Relaxed structures: Zr15TiCo8

A second Ti atom was put on Zr sites at different distances from the first, in Ti-doped Zr2Co. All runs used one cell of 24 atoms, in which the atoms and the lattice relaxed.

Zr15TiCo8 (Imm2), relaxed in r2SCAN:
{"group": "Imm2", "cell": {"a": 8.853, "b": 11.065, "c": 8.891}, "sites": [["Co", "8e", 0.2395, 0.1223, 0.7547], ["Co", "8e", 0.2498, 0.1254, 0.2475], ["Ti", "2a", 0, 0, 0.8188], ["Zr", "2a", 0, 0, 0.1715], ["Zr", "2b", 0, 0.5, 0.1724], ["Zr", "2b", 0, 0.5, 0.8288], ["Zr", "4c", 0.175, 0, 0.5016], ["Zr", "4c", 0.1768, 0.5, 0.4978], ["Zr", "4d", 0, 0.2473, 0.6752], ["Zr", "4d", 0, 0.251, 0.3242], ["Zr", "8e", 0.1747, 0.2513, 0.0005]]}

Zr15TiCo8 (Imm2), relaxed in PBEsol:
{"group": "Imm2", "cell": {"a": 8.817, "b": 10.747, "c": 8.834}, "sites": [["Co", "8e", 0.2393, 0.1224, 0.7549], ["Co", "8e", 0.2497, 0.3747, 0.7476], ["Ti", "2a", 0, 0, 0.8235], ["Zr", "2a", 0, 0, 0.1673], ["Zr", "2b", 0, 0.5, 0.1694], ["Zr", "2b", 0, 0.5, 0.8344], ["Zr", "4c", 0.1701, 0, 0.5011], ["Zr", "4c", 0.1718, 0.5, 0.4985], ["Zr", "4d", 0, 0.2476, 0.6701], ["Zr", "4d", 0, 0.2508, 0.3272], ["Zr", "8e", 0.1698, 0.2515, 0.0003]]}

Zr7TiCo4 (C2/m), close pair, relaxed in r2SCAN:
{"group": "C2/m", "cell": {"a": 14.093, "b": 8.817, "c": 8.866, "beta": 128.74}, "sites": [["Co", "4g", 0, 0.2303, 0], ["Co", "4h", 0, 0.25, 0.5], ["Co", "8j", 0.2468, 0.2396, 0.2537], ["Ti", "4i", 0.1209, 0, 0.1906], ["Zr", "4i", 0.1248, 0.5, 0.0475], ["Zr", "4i", 0.1261, 0, 0.548], ["Zr", "4i", 0.1281, 0.5, 0.7054], ["Zr", "8j", 0.1236, 0.3239, 0.3702], ["Zr", "8j", 0.1261, 0.1737, 0.8774]]}

Zr7TiCo4 (C2/m), close pair, relaxed in PBEsol:
{"group": "C2/m", "cell": {"a": 13.823, "b": 8.773, "c": 8.824, "beta": 129.42}, "sites": [["Co", "4g", 0, 0.23, 0], ["Co", "4h", 0, 0.2509, 0.5], ["Co", "8j", 0.2469, 0.2391, 0.2534], ["Ti", "4i", 0.1212, 0, 0.1964], ["Zr", "4i", 0.1248, 0.5, 0.0457], ["Zr", "4i", 0.126, 0, 0.5448], ["Zr", "4i", 0.1277, 0.5, 0.7107], ["Zr", "8j", 0.1237, 0.3288, 0.3713], ["Zr", "8j", 0.126, 0.169, 0.8769]]}

Zr7TiCo4 (P1), middle pair, relaxed in r2SCAN:
24
Lattice="0.0112 6.2351 5.4996 6.2763 -0.0004 5.5131 6.2543 0.0006 -5.4873" pbc="T T T"
Zr 4.236 1.082 -2.731
Zr 7.334 2.042 -2.716
Zr 2.033 1.123 0.014
Zr 8.289 1.082 0.005
Zr 5.191 2.041 -0.009
Zr 7.336 4.18 0.001
Co 9.401 3.144 1.394
Co 3.135 3.176 1.382
Co 6.239 6.158 1.419
Zr 4.239 1.123 2.75
Ti 5.124 4.234 2.742
Zr 7.333 2.062 2.756
Zr 11.464 4.18 2.787
Zr 8.286 5.149 2.796
Co 6.274 0.032 4.138
Co 3.244 3.165 4.095
Co 6.274 6.036 4.137
Co 9.304 3.165 4.18
Zr 5.215 2.062 5.52
Ti 7.424 4.235 5.533
Zr 4.262 5.149 5.478
Zr 10.5 5.141 5.549
Co 6.308 6.157 6.856
Zr 8.324 5.141 8.24

Zr7TiCo4 (P1), middle pair, relaxed in PBEsol:
24
Lattice="0.0109 6.2006 5.3499 6.2453 -0.0006 5.3629 6.222 -0.0011 -5.3362" pbc="T T T"
Zr 4.194 1.054 -2.655
Zr 7.279 2.053 -2.641
Zr 2.033 1.092 0.014
Zr 8.268 1.054 0.008
Zr 5.183 2.054 -0.007
Zr 7.267 4.123 0.006
Co 3.119 3.158 1.344
Co 9.353 3.129 1.358
Co 6.212 6.114 1.383
Zr 4.207 1.092 2.674
Zr 7.274 2.079 2.681
Zr 11.439 4.122 2.709
Ti 5.128 4.177 2.667
Zr 8.28 5.151 2.721
Co 6.242 0.022 4.025
Co 3.223 3.148 3.985
Co 6.242 5.998 4.026
Co 9.261 3.148 4.067
Zr 4.203 5.152 5.331
Zr 5.21 2.079 5.37
Ti 7.355 4.176 5.384
Zr 10.419 5.148 5.396
Co 6.272 6.114 6.669
Zr 8.311 5.148 8.017

Zr7TiCo4 (Imma), far pair, relaxed in r2SCAN:
{"group": "Imma", "cell": {"a": 8.79, "b": 11.043, "c": 8.873}, "sites": [["Co", "8g", 0.25, 0.1246, 0.75], ["Co", "8g", 0.25, 0.1293, 0.25], ["Ti", "4e", 0, 0.25, 0.18], ["Zr", "4e", 0, 0.25, 0.8311], ["Zr", "8f", 0.1744, 0, 0], ["Zr", "8h", 0, 0.0035, 0.3238], ["Zr", "8i", 0.1765, 0.25, 0.4965]]}

Zr7TiCo4 (Imma), far pair, relaxed in PBEsol:
{"group": "Imma", "cell": {"a": 8.747, "b": 10.727, "c": 8.823}, "sites": [["Co", "8g", 0.25, 0.1246, 0.25], ["Co", "8g", 0.25, 0.1291, 0.75], ["Ti", "4e", 0, 0.25, 0.6748], ["Zr", "4e", 0, 0.25, 0.3364], ["Zr", "8f", 0.1692, 0, 0.5], ["Zr", "8h", 0, 0.0031, 0.8275], ["Zr", "8i", 0.1715, 0.25, 0.9972]]}
